Relaxed structures: MnNi6Zn

One point defect at a time was put into MnNi6Zn: Mn-on-Ni antisite (site 1 of 2); Zn-on-Ni antisite (site 1 of 2); O interstitial. The perfect cell has 24 atoms. Its lattice was held, and the atoms relaxed.

MnNi6Zn (P-6m2), spin-polarized, relaxed in PBEsol:
{"group": "P-6m2", "cell": {"a": 4.976, "c": 4.045}, "sites": [["Mn", "1a", 0, 0, 0], ["Ni", "3j", 0.004, 0.502, 0], ["Ni", "3k", 0.1684, 0.3368, 0.5], ["Zn", "1f", "2/3", "1/3", 0.5]]}

A neutral Mn-on-Ni antisite (site 1 of 2) in MnNi6Zn (P-6m2), 24-atom cell, spin-polarized, relaxed in PBEsol:
24
Lattice="-2.488 4.3093 4.0449 -2.488 -4.3093 4.0449 4.976 0 4.0449" pbc="T T T"
Ni -0.009 -1.432 2.033
Mn -1.189 -2.186 4.045
Ni 1.241 -2.149 4.039
Ni -2.456 0.003 4.045
Ni 2.493 0.023 4.037
Mn 0.032 0.061 4.058
Ni -1.261 2.139 4.052
Zn 2.468 -1.42 6.039
Ni -1.252 -3.585 6.057
Ni 1.218 -3.572 6.06
Zn -2.512 -1.427 6.095
Ni -0.011 -1.43 6.062
Ni -1.274 0.731 6.075
Ni 1.26 0.729 6.075
Ni 3.726 0.722 6.067
Zn 0.004 2.871 6.067
Ni 2.486 2.854 6.059
Ni -1.218 -2.167 8.085
Ni 1.258 -2.183 8.09
Ni -2.494 0 8.095
Mn 0.004 -0.002 8.09
Ni 1.268 2.138 8.095
Mn 2.451 4.251 8.077
Ni 1.233 0.725 10.118

A neutral Mn-on-Ni antisite (site 1 of 2) in MnNi6Zn (P-6m2), 24-atom cell, spin-polarized, relaxed in r2SCAN (doubtful):
24
Lattice="-2.5142 4.3547 4.0724 -2.5142 -4.3547 4.0724 5.0284 0 4.0724" pbc="T T T"
Mn -1.202 -2.209 4.072
Ni 1.266 -2.164 4.067
Ni -2.49 0.019 4.064
Ni 2.53 0.023 4.076
Mn 0.044 0.06 4.091
Ni -1.269 2.152 4.069
Ni -1.247 -3.619 6.112
Ni 1.212 -3.595 6.1
Ni -0.005 -1.461 6.122
Zn -2.541 -1.438 6.134
Zn 2.49 -1.435 6.083
Ni -1.309 0.748 6.117
Ni 1.286 0.75 6.119
Ni 3.751 0.737 6.109
Ni -2.518 2.889 6.105
Zn -0.001 2.904 6.109
Ni 2.508 2.866 6.098
Ni -1.237 -2.186 8.147
Mn 0.005 -0.003 8.145
Ni 1.274 2.164 8.142
Mn 2.484 4.286 8.127
Ni 1.253 -2.208 8.153
Ni -2.521 -0.014 8.15
Ni 1.262 0.735 10.168

A neutral Zn-on-Ni antisite (site 1 of 2) in MnNi6Zn (P-6m2), 24-atom cell, spin-polarized, relaxed in PBEsol:
24
Lattice="-2.488 4.3093 4.0449 -2.488 -4.3093 4.0449 4.976 0 4.0449" pbc="T T T"
Ni 1.246 0.72 2.032
Zn -1.206 -2.177 4.045
Ni -2.474 0.019 4.043
Ni 2.495 0.021 4.043
Ni -1.259 2.138 4.047
Mn 0.027 0.041 4.052
Zn 2.468 -1.422 6.044
Ni 1.223 -3.577 6.061
Zn -2.51 -1.427 6.091
Ni -0.001 -1.433 6.08
Ni -1.267 0.729 6.074
Ni 1.256 0.731 6.071
Ni 3.718 0.726 6.067
Ni -2.489 2.87 6.058
Zn -0.001 2.873 6.067
Ni 2.483 2.856 6.063
Ni -1.223 -2.159 8.09
Ni 1.235 -2.176 8.091
Ni -2.479 -0.001 8.094
Mn 0.008 -0.005 8.09
Ni -1.238 2.148 8.085
Ni 1.258 2.139 8.09
Mn 2.466 4.266 8.083
Ni 1.241 0.717 10.1

A neutral Zn-on-Ni antisite (site 1 of 2) in MnNi6Zn (P-6m2), 24-atom cell, spin-polarized, relaxed in r2SCAN (doubtful):
24
Lattice="-2.5142 4.3547 4.0724 -2.5142 -4.3547 4.0724 5.0284 0 4.0724" pbc="T T T"
Zn -1.215 -2.202 4.072
Ni -2.505 0.025 4.067
Mn 0.026 0.034 4.077
Ni 2.523 0.02 4.076
Ni -1.27 2.16 4.069
Ni -1.236 -3.619 6.119
Ni 1.219 -3.607 6.105
Ni 0.002 -1.469 6.125
Zn -2.533 -1.44 6.127
Zn 2.495 -1.441 6.09
Ni -3.755 0.733 6.092
Ni -1.295 0.747 6.112
Ni 1.281 0.748 6.114
Ni 3.739 0.745 6.109
Ni -2.512 2.88 6.098
Zn -0.005 2.906 6.109
Ni 2.506 2.871 6.104
Ni -1.239 -2.182 8.149
Ni 1.24 -2.198 8.15
Ni -2.506 -0.007 8.148
Mn 0.007 -0.004 8.145
Ni -1.247 2.174 8.142
Ni 1.27 2.164 8.14
Mn 2.498 4.315 8.14

A neutral O interstitial in MnNi6Zn (P-6m2), 24-atom cell, spin-polarized, relaxed in PBEsol:
{"group": "R3", "cell": {"a": 8.619, "c": 12.135}, "sites": [["Mn", "9b", 0.0064, 0.3358, 0.0102], ["Ni", "9b", 0.0002, 0.8374, 0.0109], ["Ni", "9b", 0.0008, 0.8219, 0.6728], ["Ni", "9b", 0.0017, 0.1641, 0.1768], ["Ni", "9b", 0.1545, 0.4874, 0.5143], ["Ni", "9b", 0.1634, 0.0012, 0.5095], ["Ni", "9b", 0.1637, 0.1628, 0.3429], ["O", "3a", 0, 0, 0.7587], ["Zn", "9b", 0.0008, 0.6697, 0.176]]}

A neutral O interstitial in MnNi6Zn (P-6m2), 24-atom cell, spin-polarized, relaxed in r2SCAN (doubtful):
{"group": "R3", "cell": {"a": 8.709, "c": 12.217}, "sites": [["Mn", "9b", 0.0049, 0.3352, 0.6635], ["Ni", "9b", 0.0005, 0.8203, 0.3264], ["Ni", "9b", 0.0005, 0.8376, 0.6644], ["Ni", "9b", 0.0011, 0.1622, 0.8303], ["Ni", "9b", 0.1563, 0.4894, 0.1677], ["Ni", "9b", 0.1614, 0.0007, 0.1632], ["Ni", "9b", 0.1635, 0.1625, 0.9965], ["O", "3a", 0, 0, 0.4101], ["Zn", "9b", 0.0011, 0.67, 0.8297]]}
